Crystal record: LaYPdZn (Amm2)

The starting structure is a calculated one from the Alexandria database (agm005206759).

We optimised the atoms and lattice with plane-wave r2SCAN, keeping the symmetry. For comparison we relaxed it with the hybrid HSE06.

Computing times, on virtual CPUs of a shared AMD EPYC server
Method | k-points | One run
r2SCAN | 8×10×10 | 81 s on 1 CPU
r2SCAN+SOC | 8×10×10 | 4.2 min on 2 CPUs
HSE06 | 7×8×8 | 4 min on 4 CPUs
One run is the wall time to compute the 4-atom cell from scratch, at fixed geometry with those k-points, plus any analysis of its bands, orbitals and charges, which differs between methods.

The plasma energy is the unscreened one, from the bands' slopes on the Fermi surface, which was sampled on a fine grid of its own, and not on the k-mesh. It is not the plasmon's energy, which is shifted by transitions between bands. Among metals that have been measured, Drude fits to optical data mostly come within 10% of such values for simple and noble metals. They are up to about 40% lower for transition metals and their compounds, and lower still for strongly correlated ones. The mean over directions is a root mean square. The resistivity is only the part that phonons cause in a perfect, ordered crystal, by the Boltzmann equation with harmonic phonons and no thermal expansion. In tests, half of 74 compounds measured 1.1 to 2 times r2SCAN's value, or 1.2 to 2.1 times PBEsol's, in part from their defects. A quarter measured more, carbides often several times as much, and a few about a third less than was computed. With a mean free path under about 3 nm a real metal's resistivity begins to saturate. That is left out, and may be why PBEsol puts titanium's and vanadium's about 25% high. Vanadium's is 60% high in r2SCAN, which makes its coupling too strong. The mean over directions is the inverse of the mean conductivity, and is near a polycrystal's value. HSE06 tends to make a metal's bands too wide and its moments too large, so a GGA is often nearer to measurement.

The crystal is orthorhombic (Amm2). Its primitive cell in POSCAR format:
LaYPdZn
1.0
4.6232 0 0
0 1.9964 5.3766
0 -1.9964 5.3766
Zn Y Pd La
1 1 1 1
Direct
0.5 0.4261 0.4261
0.5 0.7187 0.7187
0 0.2824 0.2824
0 0.9991 0.9991

At 0 K, r2SCAN finds no imaginary vibration in a supercell of 192 atoms.

Method | Formation energy (eV/atom) | Volume per atom (Å³) | Resistivity from phonons at 300 K (mean over directions), in μΩ cm | Drude plasma energy (mean over directions), in eV
r2SCAN | −0.579 | 24.81 | 82.3 | 3.48
HSE06 | −0.631 | 25.17 | n/a | n/a

It has no band gap in r2SCAN. It has none in HSE06 either.